Computed properties of RuCu3Al5 (I-4m2)

The starting structure is that of Al2Cu (I4/mmm), with 1/6 of the Al replaced by Ru in one ordered arrangement.

Method
r2SCAN: meta-GGA DFT (VASP), gave the structure
HSE06: hybrid DFT (VASP), at the r2SCAN geometry
PET-OMat-S: machine-learned potential, relaxed for itself

Computing times, on virtual CPUs of a shared Intel Xeon server
Method | k-points | One run
r2SCAN (VASP) | 8×8×8 | not given
r2SCAN (GPAW) | 8×8×8 | 9.4 min on 8 CPUs
OFR2 (VASP) | 8×8×8 | not given
r2SCAN+rVV10 (VASP) | 8×8×8 | not given
HSE06 (VASP) | 8×8×8 | not given
PET-OMat-S | n/a | under 1 s on 1 CPU
PBEsol+DMFT (w2dynamics) | 10×10×10 | not given
One run is the wall time to compute the 9-atom cell from scratch, at fixed geometry with those k-points, plus any analysis of its bands, orbitals and charges, which differs between methods. HSE06 (VASP) takes its exact exchange from every second k-point along each axis. DMFT's k-points and times are for primitive cells, which can have fewer atoms, and one run covers its bands and all the iterations of its loop.

HSE06 tends to make a metal's bands too wide and its moments too large, so a GGA is often nearer to measurement. The density of states is a broadened average over interpolated bands, and can be 20% or more from the value at the Fermi level itself. The k-mesh alone can make changes of about 3% in the density of states, so its trend here is hardly resolved.

Structure
The crystal is tetragonal (I-4m2). Its primitive cell in fractional coordinates:
a, b, c = 3.969, 3.969, 9.251 Å; α, β, γ = 102.39°, 77.61°, 90°
Al 0.9115 0.5885 0.1771
Al 0.4215 0.0785 0.157
Al 0.25 0.25 0.5
Al 0.5885 0.9115 0.8229
Al 0.0785 0.4215 0.843
Cu 0.5 0.5 0
Cu 0.8347 0.1653 0.3307
Cu 0.1653 0.8347 0.6693
Ru 0.75 0.75 0.5

Stability
At 0 K, PET-OMat-S finds no imaginary vibration in a supercell of 36 atoms.

Properties
Property | r2SCAN | HSE06 | PET-OMat-S
Formation energy (eV/atom) | −0.067 | n/a | −0.050
Volume per atom (Å³) | 15.43 | n/a | 15.73
Bulk modulus (GPa) | n/a | n/a | 109
Density of states at E_F (states/eV per atom) | 0.44 | 0.34 | n/a

It has no band gap in r2SCAN. It has none in HSE06 either. Dynamical mean-field theory (PBEsol+DMFT in w2dynamics; U = 4.7 eV and J = 0.62 eV on Ru d) describes the paramagnet at 600 K. Such results depend on U and J. The paramagnet is a Fermi liquid. It has a mass enhancement of 1.1 and no large unscreened d moment.